Relaxed structures: CrMoN2

The amount of Ti in CrMoN2 was varied, by putting it in place of one Mo atom in cells of 32 and 16 atoms. In each cell the atoms and the lattice relaxed.

CrMoN2 (P63/mmc), relaxed in PBEsol (VASP):
{"group": "P6_3/mmc", "cell": {"a": 2.741, "c": 10.847}, "sites": [["Cr", "2b", 0, 0, 0.25], ["Mo", "2a", 0, 0, 0], ["N", "4f", "1/3", "2/3", 0.1352]]}

CrMoN2 (P63/mmc), relaxed in PBE (Quantum ESPRESSO):
{"group": "P6_3/mmc", "cell": {"a": 2.77, "c": 10.936}, "sites": [["Cr", "2b", 0, 0, 0.25], ["Mo", "2a", 0, 0, 0], ["N", "4f", "1/3", "2/3", 0.1349]]}

CrMoN2 (P63/mmc), relaxed in LAK (VASP):
{"group": "P6_3/mmc", "cell": {"a": 2.785, "c": 11.04}, "sites": [["Cr", "2b", 0, 0, 0.25], ["Mo", "2a", 0, 0, 0], ["N", "4f", "1/3", "2/3", 0.1362]]}

Ti substituting for Mo in CrMoN2 (P63/mmc), 12.5% Ti, relaxed in PBEsol (VASP):
{"group": "P-3m1", "cell": {"a": 5.479, "c": 10.815}, "sites": [["Cr", "2c", 0, 0, 0.2519], ["Cr", "6i", 0.0017, 0.5009, 0.2508], ["Mo", "1a", 0, 0, 0], ["Mo", "3e", 0, 0.5, 0], ["Mo", "3f", 0, 0.5, 0.5], ["N", "2d", "1/3", "2/3", 0.6344], ["N", "2d", "1/3", "2/3", 0.8641], ["N", "6i", 0.166, 0.332, 0.3661], ["N", "6i", 0.1666, 0.3332, 0.1358], ["Ti", "1b", 0, 0, 0.5]]}

Ti substituting for Mo in CrMoN2 (P63/mmc), 25% Ti, relaxed in PBEsol (VASP):
16
Lattice="2.7393 0 0 -1.3696 2.3723 0 0 0 21.5718" pbc="T T T"
Mo 0 0 0.032
N 0 1.582 1.496
Cr 0 0 2.746
N 0 1.582 3.981
Ti 0 0 5.393
N 1.37 0.791 6.805
Cr 0 0 8.04
N 1.37 0.791 9.29
Mo 0 0 10.754
N 0 1.582 12.222
Cr 0 0 13.466
N 0 1.582 14.713
Mo 0 0 16.179
N 1.37 0.791 17.645
Cr 0 0 18.892
N 1.37 0.791 20.136

Ti substituting for Mo in CrMoN2 (P63/mmc), 25% Ti, relaxed in PBE (Quantum ESPRESSO):
16
Lattice="2.7698 0 0 -1.3849 2.3987 0 0 0 21.7385" pbc="T T T"
Mo 0 0 0.032
N 0 1.599 1.505
Cr 0 0 2.766
N 0 1.599 4.018
Ti 0 0 5.435
N 1.385 0.8 6.851
Cr 0 0 8.103
N 1.385 0.8 9.364
Mo 0 0 10.838
N 0 1.599 12.312
Cr 0 0 13.57
N 0 1.599 14.829
Mo 0 0 16.304
N 1.385 0.8 17.779
Cr 0 0 19.038
N 1.385 0.8 20.296

Ti substituting for Mo in CrMoN2 (P63/mmc), 25% Ti, relaxed in LAK (VASP):
16
Lattice="2.7932 0 0 -1.3966 2.419 0 0 0 21.8548" pbc="T T T"
Mo 0 0 0.041
N 0 1.613 1.539
Cr 0 0 2.794
N 0 1.613 4.066
Ti 0 0 5.464
N 1.397 0.806 6.861
Cr 0 0 8.133
N 1.397 0.806 9.388
Mo 0 0 10.886
N 0 1.613 12.381
Cr 0 0 13.638
N 0 1.613 14.892
Mo 0 0 16.391
N 1.397 0.806 17.89
Cr 0 0 19.144
N 1.397 0.806 20.401
